Crystal record: Cd4SiGeO8 (F-43m)

Cd4SiGeO8 was derived from Zn2GeO4 (Fd-3m) by replacing 50% of the Ge by Si in an ordered pattern, then replacing Zn by Cd.

How was it computed?
r2SCAN: meta-GGA DFT (our DFT code), gave the structure
HSE06: hybrid DFT (VASP), at the r2SCAN geometry
PBEsol: plane-wave DFT (our DFT code), relaxed for itself

Computing times, on virtual CPUs of a shared AMD EPYC server
Method | k-points | One run
r2SCAN (our DFT code) | 5×5×5 | 31 s on 1 CPU
PBEsol (our DFT code) | 5×5×5 | 19 s on 1 CPU
r2SCAN+D3(BJ) (our DFT code) | 5×5×5 | 96 s on 1 CPU
HSE06 (VASP) | 3×3×3 | not given
DD-r2SCANH (our DFT code) | 3×3×3 | 74 s on 1 CPU
One run is the wall time to compute the 14-atom cell from scratch, at fixed geometry with those k-points, plus any analysis of its bands, orbitals and charges, which differs between methods. One run of DD-r2SCANH (our DFT code) leaves out the run for its permittivity.

What does the calculation predict?
Property | r2SCAN | HSE06 | PBEsol
Band gap (eV) | 1.54 | 2.59 | 0.89
Formation energy (eV/atom) | −1.724 | n/a | −1.554
Volume per atom (Å³) | 12.12 | n/a | 12.09
Mean static permittivity | 10.6 | n/a | n/a
Bulk modulus (GPa) | n/a | n/a | 162
Harmonic-mean electron mass (m_e) | 0.248 | n/a | 0.214

In r2SCAN the gap is direct; the valence edge is mainly O p; the conduction edge is mainly Cd s and O s. The hybrid DD-r2SCANH in our DFT code disagrees on the band gap, giving 3.61 eV.

What is known of its stability?
At 0 K, r2SCAN finds no imaginary vibration at the zone centre.

Where are the atoms?
The crystal is cubic (F-43m). Its primitive cell in extended XYZ format, in Å:
14
Lattice="0 4.3941 4.3941 4.3941 0 4.3941 4.3941 4.3941 0" pbc="T T T"
O 7.827 7.827 7.827
O 3.223 3.223 3.223
O 3.223 5.566 5.566
O 7.827 5.355 5.355
O 5.355 5.355 7.827
O 5.566 5.566 3.223
O 5.566 3.223 5.566
O 5.355 7.827 5.355
Cd 5.505 5.505 5.505
Cd 5.505 3.283 3.283
Cd 3.283 3.283 5.505
Cd 3.283 5.505 3.283
Si 0 0 0
Ge 2.197 2.197 2.197